Relaxed structures: La4BiAs2Se

One point defect at a time was put into La4BiAs2Se: As vacancy (site 1 of 2); As-on-Se antisite. The perfect cell has 32 atoms. Its lattice was held, and the atoms relaxed.

La4BiAs2Se (P2/m), relaxed in r2SCAN+D3(BJ):
{"group": "P2/m", "cell": {"a": 7.643, "b": 4.422, "c": 7.707, "beta": 109.37}, "sites": [["As", "1f", 0, 0.5, 0.5], ["As", "1g", 0.5, 0, 0.5], ["Bi", "1a", 0, 0, 0], ["La", "2m", 0.25, 0, 0.7365], ["La", "2n", 0.2603, 0.5, 0.266], ["Se", "1e", 0.5, 0.5, 0]]}

A neutral As vacancy (site 1 of 2) in La4BiAs2Se (P2/m), 32-atom cell, relaxed in r2SCAN:
{"group": "C2/m", "cell": {"a": 15.372, "b": 17.775, "c": 8.922, "beta": 125.02}, "sites": [["As", "2c", 0, 0, 0.5], ["As", "4h", 0, 0.251, 0.5], ["As", "8j", 0.2498, 0.3751, 0.5003], ["Bi", "8j", 0.2476, 0.3759, 0.9963], ["La", "4i", 0.2438, 0, 0.2592], ["La", "4i", 0.247, 0, 0.7329], ["La", "8j", 0.006, 0.1247, 0.2646], ["La", "8j", 0.0085, 0.3705, 0.2583], ["La", "8j", 0.2456, 0.2501, 0.7324], ["Se", "2a", 0, 0, 0], ["Se", "2b", 0, 0.5, 0], ["Se", "4g", 0, 0.2505, 0]]}

A neutral As vacancy (site 1 of 2) in La4BiAs2Se (P2/m), 32-atom cell, relaxed in PBEsol:
{"group": "C2/m", "cell": {"a": 15.146, "b": 17.524, "c": 8.791, "beta": 124.97}, "sites": [["As", "2c", 0, 0, 0.5], ["As", "4h", 0, 0.2512, 0.5], ["As", "8j", 0.2499, 0.3751, 0.5005], ["Bi", "8j", 0.2476, 0.3759, 0.9963], ["La", "4i", 0.2425, 0, 0.2584], ["La", "4i", 0.2475, 0, 0.7328], ["La", "8j", 0.0062, 0.1247, 0.2636], ["La", "8j", 0.0089, 0.3702, 0.2568], ["La", "8j", 0.246, 0.2501, 0.7323], ["Se", "2a", 0, 0, 0], ["Se", "2b", 0, 0.5, 0], ["Se", "4g", 0, 0.2505, 0]]}

A neutral As vacancy (site 1 of 2) in La4BiAs2Se (P2/m), 32-atom cell, relaxed in r2SCAN+D3(BJ):
{"group": "C2/m", "cell": {"a": 15.286, "b": 17.69, "c": 8.873, "beta": 124.98}, "sites": [["As", "2c", 0, 0, 0.5], ["As", "4h", 0, 0.2511, 0.5], ["As", "8j", 0.2499, 0.3751, 0.5004], ["Bi", "8j", 0.2477, 0.3758, 0.9964], ["La", "4i", 0.2446, 0, 0.2599], ["La", "4i", 0.247, 0, 0.7329], ["La", "8j", 0.0061, 0.1248, 0.2641], ["La", "8j", 0.0085, 0.3711, 0.2589], ["La", "8j", 0.2459, 0.25, 0.7327], ["Se", "2a", 0, 0, 0], ["Se", "2b", 0, 0.5, 0], ["Se", "4g", 0, 0.2507, 0]]}

A neutral As-on-Se antisite in La4BiAs2Se (P2/m), 32-atom cell, relaxed in r2SCAN:
{"group": "C2/m", "cell": {"a": 15.372, "b": 17.775, "c": 8.922, "beta": 125.02}, "sites": [["As", "2a", 0, 0, 0], ["As", "2c", 0, 0, 0.5], ["As", "2d", 0, 0.5, 0.5], ["As", "4h", 0, 0.2501, 0.5], ["As", "8j", 0.2496, 0.3747, 0.4991], ["Bi", "8j", 0.2492, 0.3748, 0], ["La", "4i", 0.2466, 0, 0.7334], ["La", "4i", 0.2487, 0, 0.2609], ["La", "8j", 0.0061, 0.1229, 0.2585], ["La", "8j", 0.0068, 0.3751, 0.2648], ["La", "8j", 0.2464, 0.25, 0.7335], ["Se", "2b", 0, 0.5, 0], ["Se", "4g", 0, 0.2507, 0]]}

A neutral As-on-Se antisite in La4BiAs2Se (P2/m), 32-atom cell, relaxed in PBEsol:
{"group": "C2/m", "cell": {"a": 15.146, "b": 17.524, "c": 8.791, "beta": 124.97}, "sites": [["As", "2a", 0, 0, 0], ["As", "2c", 0, 0, 0.5], ["As", "2d", 0, 0.5, 0.5], ["As", "4h", 0, 0.25, 0.5], ["As", "8j", 0.2497, 0.3747, 0.4992], ["Bi", "8j", 0.2493, 0.3748, 0], ["La", "4i", 0.2471, 0, 0.7334], ["La", "4i", 0.2491, 0, 0.2619], ["La", "8j", 0.0064, 0.1233, 0.2585], ["La", "8j", 0.007, 0.3751, 0.2635], ["La", "8j", 0.2472, 0.25, 0.7338], ["Se", "2b", 0, 0.5, 0], ["Se", "4g", 0, 0.2506, 0]]}

A neutral As-on-Se antisite in La4BiAs2Se (P2/m), 32-atom cell, relaxed in r2SCAN+D3(BJ):
{"group": "C2/m", "cell": {"a": 15.286, "b": 17.69, "c": 8.873, "beta": 124.98}, "sites": [["As", "2a", 0, 0, 0], ["As", "2c", 0, 0, 0.5], ["As", "2d", 0, 0.5, 0.5], ["As", "4h", 0, 0.25, 0.5], ["As", "8j", 0.2496, 0.3747, 0.4991], ["Bi", "8j", 0.2492, 0.3748, 0], ["La", "4i", 0.2467, 0, 0.7335], ["La", "4i", 0.2488, 0, 0.261], ["La", "8j", 0.0061, 0.123, 0.2584], ["La", "8j", 0.0068, 0.3751, 0.2645], ["La", "8j", 0.2466, 0.25, 0.7337], ["Se", "2b", 0, 0.5, 0], ["Se", "4g", 0, 0.2507, 0]]}
